Relaxed structures from a DFT study of P on In's site in InAs (F-43m)

They can include metastable forms and reference structures, such as a clean host or a free molecule. Learned potentials proposed many of the starting structures, and made any amorphous part.

A periodic cell (As27In26P, charge +2), relaxed in HSE06:
54
Lattice="9.1235 0 -9.1235 0 9.1235 -9.1235 9.1235 9.1235 0" pbc="T T T"
As 10.507 10.509 -16.86
As 16.854 16.855 -16.857
As 13.686 13.689 -16.724
As 10.643 7.606 -13.66
As 7.614 10.638 -13.658
As 13.686 10.656 -13.684
As 10.65 13.69 -13.682
As 16.723 13.69 -13.686
As 13.685 16.742 -13.684
In 6.08 6.095 -12.164
In 12.16 12.168 -12.153
In 9.128 9.121 -12.135
As 10.637 4.588 -10.637
As 7.598 7.601 -10.647
As 13.662 7.604 -10.646
As 4.588 10.637 -10.63
As 10.646 10.646 -10.645
As 7.609 13.658 -10.638
As 13.684 13.69 -10.642
As 16.86 10.508 -10.512
As 10.514 16.855 -10.513
In 6.091 3.039 -9.057
In 3.042 6.085 -9.056
In 9.124 6.115 -9.123
In 6.11 9.121 -9.116
In 12.139 9.119 -9.129
In 9.125 12.14 -9.121
P 9.124 18.243 -9.122
As 7.61 4.587 -7.609
As 4.585 7.607 -7.6
As 10.648 7.6 -7.601
As 7.602 10.645 -7.599
As 13.659 10.636 -7.616
As 10.637 13.659 -7.607
In 6.088 0.073 -6.086
In 3.048 3.044 -6.077
In 9.057 3.044 -6.083
In 0.063 6.086 -6.08
In 6.073 6.071 -6.072
In 12.168 6.097 -6.08
In 3.041 9.066 -6.079
In 9.12 9.118 -6.108
In 6.091 12.167 -6.089
As 4.562 4.551 -4.562
As 7.603 7.604 -4.585
As 10.632 10.636 -4.589
In 3.052 6.07 -3.051
In 3.037 0.074 -3.034
In 0.067 3.042 -3.037
In 6.077 3.045 -3.044
In 9.063 6.084 -3.04
In 6.084 9.064 -3.041
In 3.035 3.041 -0.064
In 6.082 6.083 -0.064

A periodic cell (As27In26P, charge +1, net moment 1 μB), relaxed in HSE06:
54
Lattice="9.1235 0 -9.1235 0 9.1235 -9.1235 9.1235 9.1235 0" pbc="T T T"
As 10.483 10.512 -16.889
As 16.761 16.846 -16.751
As 13.663 13.652 -16.734
In 9.12 6.095 -15.201
As 10.625 7.606 -13.672
As 7.588 10.645 -13.66
As 13.679 10.616 -13.691
As 10.639 13.652 -13.704
As 16.724 13.657 -13.67
As 13.684 16.687 -13.684
In 6.092 6.068 -12.152
In 12.168 12.153 -12.168
In 9.12 9.135 -12.147
As 4.59 10.647 -10.658
As 10.642 4.594 -10.646
As 7.599 7.604 -10.647
As 13.677 7.611 -10.624
As 10.642 10.65 -10.64
As 7.62 13.709 -10.627
As 13.7 13.656 -10.641
As 10.623 16.845 -10.604
As 16.87 10.539 -10.496
In 6.098 3.026 -9.057
In 3.048 6.094 -9.121
In 9.126 6.112 -9.121
In 15.207 6.097 -9.116
In 6.101 9.135 -9.125
In 12.151 9.137 -9.117
In 9.127 12.167 -9.12
P 9.111 18.2 -9.136
As 7.603 4.594 -7.603
As 4.577 7.607 -7.618
As 10.649 7.606 -7.597
As 13.661 10.649 -7.586
As 7.607 10.65 -7.603
As 10.632 13.707 -7.613
In 9.055 3.017 -6.104
In 3.035 3.084 -6.085
In 6.078 6.102 -6.066
In 12.155 6.066 -6.091
In 3.007 9.073 -6.116
In 9.13 9.136 -6.093
In 6.077 12.154 -6.08
In 6.047 0.03 -6.046
As 4.565 4.576 -4.558
As 7.624 7.61 -4.566
As 10.66 10.648 -4.582
In 3.078 0.03 -3.072
In 0.062 3.027 -3.026
In 6.096 3.085 -3.029
In 3.054 6.103 -3.047
In 9.134 6.098 -3.036
In 6.112 9.086 -3.011
In 3.018 3.017 -0.072

A periodic cell (As27In26P), relaxed in HSE06:
54
Lattice="9.1235 0 -9.1235 0 9.1235 -9.1235 9.1235 9.1235 0" pbc="T T T"
In 15.207 15.236 -18.17
As 10.459 10.499 -16.917
As 13.637 13.62 -16.744
As 16.689 16.839 -16.66
In 15.184 12.152 -15.196
In 12.148 15.167 -15.22
In 18.187 15.224 -15.194
As 10.617 7.598 -13.68
As 13.668 10.589 -13.7
As 7.57 10.654 -13.655
As 10.625 13.621 -13.73
As 16.725 13.632 -13.655
As 13.684 16.648 -13.685
In 12.186 6.122 -12.163
In 3.116 9.13 -12.23
In 9.12 9.143 -12.157
In 12.175 12.154 -12.183
In 9.202 15.237 -12.157
In 6.101 6.055 -12.145
As 10.646 4.595 -10.652
As 4.597 10.656 -10.678
As 10.717 16.837 -10.674
As 7.602 7.608 -10.646
As 13.696 7.615 -10.609
As 10.641 10.659 -10.639
As 13.717 13.632 -10.643
As 7.633 13.762 -10.612
As 16.875 10.568 -10.487
In 12.179 15.222 -9.179
P 9.087 18.136 -9.16
In 6.104 3.017 -9.069
In 9.128 6.107 -9.119
In 6.092 9.144 -9.126
In 12.161 9.146 -9.113
In 9.128 12.189 -9.118
As 7.598 4.595 -7.598
As 4.572 7.599 -7.627
As 10.65 7.61 -7.595
As 7.609 10.658 -7.603
As 13.661 10.659 -7.569
As 10.626 13.751 -7.619
In 9.06 2.985 -6.13
In 3.022 3.111 -6.098
In 6.088 6.122 -6.058
In 2.979 9.082 -6.145
In 9.134 9.146 -6.082
In 6.013 0.006 -6.01
As 4.567 4.588 -4.556
As 10.677 10.658 -4.58
As 7.638 7.615 -4.545
In 0.047 3.015 -3.016
In 6.119 3.122 -3.009
In 6.132 9.12 -2.989
In 2.996 2.988 -0.07

A periodic cell (As27In26P, charge -2), relaxed in HSE06:
54
Lattice="9.1235 0 -9.1235 0 9.1235 -9.1235 9.1235 9.1235 0" pbc="T T T"
As 10.556 10.425 -16.846
As 13.615 13.624 -16.766
As 16.664 16.796 -16.628
In 9.076 6.14 -15.214
In 15.176 12.187 -15.185
As 10.592 13.619 -13.754
As 10.633 7.616 -13.674
As 13.713 10.608 -13.655
As 7.556 10.66 -13.706
As 16.725 13.681 -13.671
As 13.633 16.715 -13.719
In 9.096 9.153 -12.179
In 12.179 12.186 -12.194
In 15.163 15.19 -12.199
In 12.168 6.121 -12.136
In 18.062 12.099 -12.06
In 15.354 9.284 -12.005
As 10.6 4.565 -10.691
As 7.575 7.605 -10.672
As 4.557 10.674 -10.687
As 10.632 10.672 -10.657
As 10.786 16.78 -10.697
As 13.714 7.656 -10.645
As 13.695 13.676 -10.641
As 7.607 13.776 -10.635
As 17.046 10.434 -10.308
In 15.293 12.093 -9.304
In 12.054 2.979 -9.166
In 3.047 6.123 -9.143
In 9.109 6.086 -9.135
In 6.072 9.154 -9.148
In 12.168 9.156 -9.117
In 9.115 12.216 -9.133
In 15.182 6.139 -9.044
P 0.417 8.483 -8.767
As 7.558 4.557 -7.648
As 4.586 7.614 -7.604
As 10.623 7.624 -7.614
As 7.59 10.677 -7.611
As 13.675 10.731 -7.643
As 10.621 13.756 -7.614
In 9.083 2.959 -6.21
In 3.014 3.089 -6.105
In 6.122 6.113 -6.074
In 12.129 6.051 -6.108
In 3.042 9.121 -6.086
In 15.097 9.146 -6.09
In 9.123 9.16 -6.069
As 4.554 4.605 -4.568
As 10.594 10.74 -4.562
As 7.601 7.657 -4.523
In 9.198 6.141 -3.055
In 12.163 9.174 -3.139
In 6.101 3.11 -3.036

A periodic cell (As27In26P, charge -4), relaxed in HSE06:
54
Lattice="9.1235 0 -9.1235 0 9.1235 -9.1235 9.1235 9.1235 0" pbc="T T T"
In 11.84 11.977 -18.021
As 10.138 9.96 -17.198
As 13.59 13.603 -16.779
As 16.478 16.767 -16.504
In 9.365 12.022 -15.524
In 12.015 9.2 -15.359
In 15.152 12.21 -15.167
In 12.184 15.197 -15.215
In 18.117 15.264 -15.146
As 10.617 13.641 -13.769
As 10.621 7.637 -13.674
As 13.676 10.554 -13.691
As 7.666 10.838 -13.706
As 13.723 16.788 -13.743
As 16.758 13.606 -13.602
In 9.086 9.203 -12.19
In 12.214 12.221 -12.217
In 15.196 15.2 -12.197
In 12.111 6.087 -12.135
In 15.351 9.215 -12.01
In 17.997 11.962 -11.856
As 10.806 16.858 -10.82
As 7.593 7.636 -10.662
As 10.639 10.725 -10.654
As 10.61 4.5 -10.641
As 13.65 7.635 -10.645
As 4.528 10.801 -10.612
As 13.759 13.649 -10.622
As 7.632 13.881 -10.623
As 17.202 9.951 -10.129
In 15.508 11.998 -9.399
In 12.194 15.301 -9.268
In 6.055 9.202 -9.169
In 9.114 6.061 -9.138
In 12.17 9.192 -9.099
In 9.11 12.277 -9.13
P 9.069 16.985 -9.057
In 15.128 6.137 -9.022
As 13.68 10.835 -7.685
As 10.593 13.889 -7.655
As 7.604 4.513 -7.637
As 4.575 7.638 -7.626
As 10.637 7.628 -7.611
As 7.596 10.71 -7.61
In 12.079 12.304 -6.154
In 6.115 6.101 -6.127
In 9.151 9.193 -6.067
In 5.996 0.254 -6.017
As 4.549 4.619 -4.576
As 7.607 7.638 -4.581
As 10.595 10.796 -4.546
In 3.15 0.146 -3.164
In 9.255 6.174 -3.089
In 6.128 3.179 -2.983

A periodic cell (As27In26P, charge -3, net moment 1 μB), relaxed in HSE06:
54
Lattice="9.1235 0 -9.1235 0 9.1235 -9.1235 9.1235 9.1235 0" pbc="T T T"
In 15.176 15.285 -18.129
As 10.356 10.297 -17.031
As 13.617 13.628 -16.747
As 16.587 16.848 -16.582
In 12.081 9.213 -15.29
In 15.178 12.202 -15.153
In 18.137 15.293 -15.195
As 10.614 13.6 -13.757
As 10.63 7.646 -13.688
As 13.714 10.579 -13.655
As 7.574 10.728 -13.682
As 13.637 16.734 -13.681
As 16.753 13.659 -13.62
In 9.097 9.177 -12.178
In 12.216 12.197 -12.183
In 15.179 15.191 -12.171
In 9.223 15.256 -12.211
In 12.142 6.129 -12.14
In 15.373 9.235 -11.987
In 18.024 12.028 -11.932
As 10.843 16.781 -10.83
As 10.612 4.547 -10.664
As 7.591 7.622 -10.654
As 13.686 7.644 -10.627
As 4.576 10.749 -10.648
As 10.638 10.694 -10.648
As 13.753 13.639 -10.598
As 7.63 13.843 -10.608
As 17.192 10.124 -10.198
In 15.438 12 -9.345
In 3.07 6.146 -9.208
In 12.001 2.948 -9.058
In 9.116 6.075 -9.122
In 6.074 9.173 -9.143
In 12.18 9.184 -9.095
In 9.123 12.247 -9.124
P 9.286 17.18 -9.064
As 7.578 4.536 -7.636
As 4.565 7.645 -7.608
As 10.634 7.632 -7.608
As 7.598 10.7 -7.602
As 13.682 10.788 -7.644
As 10.597 13.851 -7.641
In 9.171 2.923 -6.252
In 2.985 3.166 -6.142
In 6.111 6.119 -6.101
In 12.139 6.061 -6.089
In 9.144 9.179 -6.064
In 5.937 0.104 -6.019
As 4.552 4.625 -4.568
As 7.614 7.643 -4.553
As 10.582 10.805 -4.57
In 3.095 0.168 -3.166
In 6.126 3.176 -3.004

A periodic cell (As27In26P, charge -1, net moment 1 μB), relaxed in HSE06:
54
Lattice="9.1235 0 -9.1235 0 9.1235 -9.1235 9.1235 9.1235 0" pbc="T T T"
In 12.075 12.065 -18.173
In 15.189 15.236 -18.178
As 10.373 10.41 -16.999
As 13.647 13.639 -16.732
As 16.643 16.807 -16.655
In 12.051 9.193 -15.323
In 9.203 12.07 -15.296
In 9.075 6.134 -15.181
In 15.196 12.177 -15.18
In 12.186 15.189 -15.185
In 6.067 9.174 -15.101
As 10.643 7.638 -13.684
As 13.649 10.614 -13.719
As 10.639 13.646 -13.718
As 13.725 16.695 -13.655
As 7.628 10.711 -13.647
As 16.756 13.645 -13.638
In 12.163 6.123 -12.15
In 15.207 9.142 -12.159
In 3.151 9.158 -12.175
In 12.189 12.179 -12.174
In 9.205 15.246 -12.165
In 6.124 6.064 -12.129
In 9.133 9.155 -12.147
In 6.129 12.252 -12.119
As 10.726 16.81 -10.702
As 10.678 4.571 -10.611
As 7.627 7.617 -10.621
As 13.688 7.626 -10.617
As 16.795 10.542 -10.552
As 4.604 10.708 -10.622
As 10.659 10.678 -10.622
As 13.736 13.648 -10.62
As 7.644 13.78 -10.604
In 3.077 6.133 -9.171
In 6.141 3.023 -9.068
In 9.145 6.093 -9.1
In 6.102 9.155 -9.113
In 12.179 9.16 -9.092
In 9.143 12.216 -9.102
As 7.636 4.577 -7.562
As 4.57 7.636 -7.598
As 10.669 7.616 -7.574
As 7.626 10.676 -7.585
As 13.685 10.677 -7.55
As 10.646 13.775 -7.603
In 3.033 3.121 -6.079
In 6.1 6.125 -6.072
In 9.154 9.159 -6.061
As 4.578 4.607 -4.542
As 7.633 7.627 -4.546
As 10.696 10.669 -4.547
In 0.046 3.01 -2.971
P 8.75 8.648 -0.347

A periodic cell (As27In26P, charge +2), relaxed in DD-RSH-CAM:
54
Lattice="9.1235 0 -9.1235 0 9.1235 -9.1235 9.1235 9.1235 0" pbc="T T T"
As 10.498 10.504 -16.868
As 16.848 16.857 -16.853
As 13.688 13.689 -16.728
As 10.643 7.607 -13.661
As 7.617 10.635 -13.659
As 13.687 10.652 -13.683
As 10.647 13.689 -13.683
As 16.724 13.689 -13.687
As 13.684 16.746 -13.685
In 6.078 6.092 -12.165
In 12.162 12.169 -12.155
In 9.129 9.121 -12.134
As 10.636 4.587 -10.638
As 7.595 7.598 -10.649
As 13.662 7.606 -10.648
As 4.585 10.636 -10.626
As 10.647 10.647 -10.647
As 7.613 13.659 -10.637
As 13.682 13.688 -10.64
As 16.866 10.506 -10.505
As 10.52 16.858 -10.515
In 6.099 3.036 -9.064
In 3.039 6.091 -9.062
In 9.126 6.117 -9.124
In 6.111 9.122 -9.116
In 12.138 9.119 -9.13
In 9.126 12.14 -9.118
P 9.122 18.234 -9.123
As 7.61 4.589 -7.611
As 4.582 7.61 -7.601
As 10.65 7.597 -7.599
As 7.6 10.645 -7.598
As 13.658 10.635 -7.622
As 10.635 13.661 -7.607
In 6.09 0.07 -6.089
In 3.049 3.044 -6.079
In 9.063 3.04 -6.089
In 0.054 6.093 -6.083
In 6.069 6.071 -6.07
In 12.171 6.094 -6.078
In 3.034 9.076 -6.085
In 9.121 9.118 -6.107
In 6.09 12.168 -6.087
As 4.562 4.545 -4.561
As 7.603 7.603 -4.586
As 10.63 10.636 -4.59
In 3.054 6.07 -3.053
In 3.033 0.07 -3.03
In 0.061 3.037 -3.03
In 6.08 3.042 -3.04
In 9.073 6.092 -3.034
In 6.093 9.073 -3.035
In 3.026 3.037 -0.055
In 6.087 6.09 -0.057

A periodic cell (As27In26P, charge +1, net moment 1 μB), relaxed in DD-RSH-CAM:
54
Lattice="9.1235 0 -9.1235 0 9.1235 -9.1235 9.1235 9.1235 0" pbc="T T T"
As 10.474 10.509 -16.901
As 16.765 16.848 -16.76
As 13.658 13.646 -16.739
In 9.11 6.099 -15.2
In 15.194 12.155 -15.199
In 12.156 15.184 -15.212
As 10.625 7.606 -13.678
As 7.586 10.643 -13.657
As 13.679 10.606 -13.691
As 10.632 13.646 -13.709
As 16.726 13.651 -13.668
As 13.684 16.684 -13.684
In 6.091 6.063 -12.151
In 12.181 6.109 -12.17
In 12.173 12.155 -12.174
In 9.145 15.225 -12.157
In 9.123 9.133 -12.147
As 7.596 7.602 -10.65
As 4.594 10.644 -10.66
As 10.642 4.597 -10.647
As 13.681 7.613 -10.623
As 10.644 10.654 -10.645
As 13.703 13.648 -10.639
As 7.624 13.716 -10.623
As 10.619 16.848 -10.596
As 16.878 10.536 -10.489
In 6.106 3.02 -9.057
In 3.049 6.095 -9.129
In 9.127 6.117 -9.12
In 15.206 6.099 -9.108
In 6.102 9.134 -9.121
In 12.151 9.138 -9.118
In 9.13 12.168 -9.118
P 9.109 18.192 -9.137
As 7.602 4.597 -7.603
As 4.572 7.607 -7.619
As 10.653 7.605 -7.595
As 13.658 10.648 -7.586
As 7.604 10.655 -7.601
As 10.628 13.715 -7.614
In 9.055 3.01 -6.111
In 3.033 3.09 -6.087
In 6.079 6.108 -6.064
In 2.998 9.085 -6.125
In 9.129 9.136 -6.094
In 6.049 0.029 -6.048
As 4.564 4.577 -4.559
As 7.627 7.61 -4.562
As 10.658 10.647 -4.586
In 3.076 0.03 -3.071
In 0.06 3.022 -3.019
In 6.101 3.093 -3.025
In 6.121 9.095 -3.002
In 3.013 3.011 -0.072

A periodic cell (As27In26P), relaxed in DD-RSH-CAM:
54
Lattice="9.1235 0 -9.1235 0 9.1235 -9.1235 9.1235 9.1235 0" pbc="T T T"
In 15.207 15.236 -18.17
As 10.459 10.499 -16.917
As 13.637 13.62 -16.744
As 16.689 16.839 -16.66
In 15.184 12.152 -15.196
In 12.148 15.167 -15.22
In 18.187 15.224 -15.194
As 10.617 7.598 -13.68
As 13.668 10.589 -13.7
As 7.57 10.654 -13.655
As 10.625 13.621 -13.73
As 16.725 13.632 -13.655
As 13.684 16.648 -13.685
In 12.186 6.122 -12.163
In 3.116 9.13 -12.23
In 9.12 9.143 -12.157
In 12.175 12.154 -12.183
In 9.202 15.237 -12.157
In 6.101 6.055 -12.145
As 10.646 4.595 -10.652
As 4.597 10.656 -10.678
As 10.717 16.837 -10.674
As 7.602 7.608 -10.646
As 13.696 7.615 -10.609
As 10.641 10.659 -10.639
As 13.717 13.632 -10.643
As 7.633 13.762 -10.612
As 16.875 10.568 -10.487
In 12.179 15.222 -9.179
P 9.087 18.136 -9.16
In 6.104 3.017 -9.069
In 9.128 6.107 -9.119
In 6.092 9.144 -9.126
In 12.161 9.146 -9.113
In 9.128 12.189 -9.118
As 7.598 4.595 -7.598
As 4.572 7.599 -7.627
As 10.65 7.61 -7.595
As 7.609 10.658 -7.603
As 13.661 10.659 -7.569
As 10.626 13.751 -7.619
In 9.06 2.985 -6.13
In 3.022 3.111 -6.098
In 6.088 6.122 -6.058
In 2.979 9.082 -6.145
In 9.134 9.146 -6.082
In 6.013 0.006 -6.01
As 4.567 4.588 -4.556
As 10.677 10.658 -4.58
As 7.638 7.615 -4.545
In 0.047 3.015 -3.016
In 6.119 3.122 -3.009
In 6.132 9.12 -2.989
In 2.996 2.988 -0.07

A periodic cell (As27In26P, charge -2), relaxed in DD-RSH-CAM:
54
Lattice="9.1235 0 -9.1235 0 9.1235 -9.1235 9.1235 9.1235 0" pbc="T T T"
As 10.54 10.402 -16.852
As 13.61 13.598 -16.767
As 16.632 16.859 -16.601
In 12.188 9.133 -15.186
In 15.184 12.193 -15.164
In 18.154 15.282 -15.195
As 10.591 13.589 -13.756
As 10.631 7.625 -13.673
As 7.535 10.669 -13.688
As 13.614 16.698 -13.73
As 13.749 10.591 -13.619
As 16.745 13.666 -13.642
In 9.097 9.161 -12.174
In 12.203 12.192 -12.182
In 15.164 15.193 -12.196
In 9.226 15.278 -12.188
In 12.156 6.118 -12.136
In 15.407 9.248 -11.954
In 18.012 12.006 -11.992
As 10.577 4.539 -10.714
As 7.578 7.605 -10.671
As 4.574 10.683 -10.702
As 10.628 10.688 -10.657
As 10.805 16.842 -10.737
As 13.697 7.651 -10.635
As 13.728 13.658 -10.616
As 7.617 13.825 -10.622
As 17.2 10.213 -10.17
In 15.372 11.993 -9.361
In 3.065 6.146 -9.195
In 9.101 6.057 -9.143
In 6.079 9.159 -9.146
In 12.156 9.164 -9.114
In 9.113 12.232 -9.133
In 15.172 6.159 -9.016
P 0.394 8.452 -8.774
As 7.534 4.529 -7.672
As 13.652 10.776 -7.668
As 4.587 7.622 -7.607
As 10.611 7.61 -7.629
As 7.59 10.69 -7.614
As 10.593 13.831 -7.646
In 9.049 2.948 -6.213
In 2.982 3.161 -6.143
In 12.108 6.029 -6.126
In 6.123 6.11 -6.086
In 9.128 9.161 -6.084
In 15.029 9.202 -6.071
As 4.551 4.616 -4.572
As 10.571 10.786 -4.594
As 7.611 7.649 -4.538
In 12.177 9.236 -3.205
In 6.116 3.154 -3.019
In 2.921 2.966 -0.073

A periodic cell (As27In26P, charge -4), relaxed in DD-RSH-CAM:
54
Lattice="9.1235 0 -9.1235 0 9.1235 -9.1235 9.1235 9.1235 0" pbc="T T T"
In 11.83 11.966 -18.014
As 10.129 9.945 -17.203
As 13.587 13.597 -16.787
As 16.478 16.776 -16.504
In 9.373 12.013 -15.532
In 12.011 9.21 -15.363
In 15.151 12.211 -15.166
In 12.184 15.193 -15.216
In 18.115 15.267 -15.144
As 10.612 13.637 -13.771
As 10.625 7.641 -13.676
As 13.677 10.55 -13.691
As 7.673 10.849 -13.707
As 13.725 16.788 -13.746
As 16.765 13.6 -13.599
In 9.086 9.204 -12.192
In 12.215 12.221 -12.218
In 15.197 15.196 -12.198
In 12.11 6.085 -12.135
In 15.355 9.226 -12.006
In 17.989 11.95 -11.847
As 10.806 16.866 -10.821
As 7.593 7.636 -10.661
As 13.653 7.638 -10.65
As 10.64 10.725 -10.655
As 10.61 4.49 -10.643
As 4.524 10.81 -10.607
As 13.762 13.644 -10.616
As 7.635 13.889 -10.621
As 17.207 9.937 -10.12
In 15.515 11.989 -9.406
In 12.196 15.304 -9.27
In 6.052 9.203 -9.169
In 9.114 6.057 -9.138
In 12.172 9.193 -9.099
In 9.11 12.277 -9.13
P 9.07 16.969 -9.058
In 15.127 6.14 -9.021
As 13.682 10.845 -7.691
As 10.59 13.897 -7.658
As 7.602 4.504 -7.636
As 4.573 7.642 -7.622
As 10.636 7.627 -7.611
As 7.595 10.71 -7.609
In 12.075 12.307 -6.158
In 6.116 6.099 -6.127
In 9.151 9.194 -6.065
In 5.996 0.266 -6.016
As 4.549 4.616 -4.576
As 7.603 7.642 -4.579
As 10.59 10.805 -4.542
In 3.153 0.154 -3.167
In 9.257 6.177 -3.091
In 6.131 3.182 -2.979

A periodic cell (As27In26P, charge -3, net moment 1 μB), relaxed in DD-RSH-CAM:
54
Lattice="9.1235 0 -9.1235 0 9.1235 -9.1235 9.1235 9.1235 0" pbc="T T T"
In 15.17 15.299 -18.115
As 10.334 10.24 -17.059
As 13.611 13.617 -16.758
As 16.578 16.869 -16.566
In 12.076 9.206 -15.297
In 15.17 12.199 -15.155
In 18.123 15.298 -15.18
As 10.601 13.588 -13.765
As 10.628 7.647 -13.684
As 13.711 10.567 -13.657
As 7.573 10.738 -13.673
As 13.627 16.731 -13.679
As 16.751 13.649 -13.62
In 9.095 9.18 -12.174
In 12.211 12.195 -12.191
In 15.176 15.188 -12.17
In 9.243 15.271 -12.215
In 12.139 6.13 -12.136
In 15.378 9.234 -11.986
In 18.007 12.008 -11.919
As 10.867 16.801 -10.835
As 10.605 4.535 -10.673
As 7.59 7.618 -10.655
As 13.684 7.651 -10.627
As 10.636 10.701 -10.644
As 4.59 10.765 -10.647
As 13.754 13.624 -10.597
As 7.644 13.874 -10.598
As 17.205 10.085 -10.181
In 15.452 11.978 -9.355
In 3.087 6.148 -9.215
In 11.983 2.926 -9.063
In 9.115 6.064 -9.125
In 6.08 9.178 -9.143
In 12.175 9.188 -9.093
In 9.128 12.262 -9.121
P 9.3 17.17 -9.048
As 7.573 4.523 -7.642
As 4.575 7.646 -7.607
As 10.63 7.626 -7.609
As 7.602 10.71 -7.604
As 13.683 10.797 -7.646
As 10.597 13.874 -7.638
In 9.168 2.897 -6.271
In 2.983 3.182 -6.148
In 12.134 6.049 -6.094
In 6.118 6.117 -6.103
In 9.147 9.186 -6.067
In 5.923 0.117 -6.002
As 4.553 4.633 -4.566
As 7.618 7.647 -4.557
As 10.579 10.822 -4.572
In 3.107 0.195 -3.173
In 6.141 3.203 -2.993

A periodic cell (As27In26P, charge -1, net moment 1 μB), relaxed in DD-RSH-CAM:
54
Lattice="9.1235 0 -9.1235 0 9.1235 -9.1235 9.1235 9.1235 0" pbc="T T T"
In 12.067 12.057 -18.167
In 15.191 15.238 -18.176
As 10.355 10.393 -17.017
As 13.646 13.637 -16.736
As 16.648 16.813 -16.656
In 12.043 9.2 -15.331
In 9.209 12.063 -15.304
In 9.074 6.136 -15.18
In 15.194 12.177 -15.18
In 12.186 15.187 -15.185
In 6.069 9.177 -15.099
As 10.646 7.64 -13.686
As 13.647 10.61 -13.721
As 10.634 13.644 -13.72
As 13.725 16.694 -13.655
As 7.632 10.716 -13.647
As 16.758 13.643 -13.638
In 12.163 6.123 -12.15
In 15.21 9.146 -12.156
In 3.153 9.161 -12.173
In 12.19 12.179 -12.176
In 9.207 15.249 -12.163
In 6.125 6.062 -12.128
In 9.134 9.155 -12.148
In 6.131 12.255 -12.117
As 10.725 16.816 -10.697
As 10.681 4.57 -10.609
As 7.627 7.617 -10.621
As 13.689 7.627 -10.618
As 4.603 10.712 -10.618
As 10.659 10.678 -10.623
As 13.737 13.646 -10.618
As 7.645 13.784 -10.602
As 16.802 10.54 -10.545
In 3.078 6.135 -9.171
In 6.145 3.022 -9.068
In 9.146 6.092 -9.1
In 6.101 9.155 -9.112
In 12.179 9.159 -9.092
In 9.143 12.216 -9.102
As 7.638 4.576 -7.559
As 4.568 7.639 -7.595
As 10.669 7.615 -7.574
As 7.626 10.677 -7.585
As 13.686 10.678 -7.551
As 10.645 13.779 -7.604
In 3.032 3.123 -6.08
In 6.1 6.126 -6.072
In 9.154 9.159 -6.061
As 4.578 4.607 -4.542
As 7.633 7.628 -4.545
As 10.695 10.669 -4.547
In 0.047 3.008 -2.967
P 8.746 8.639 -0.352
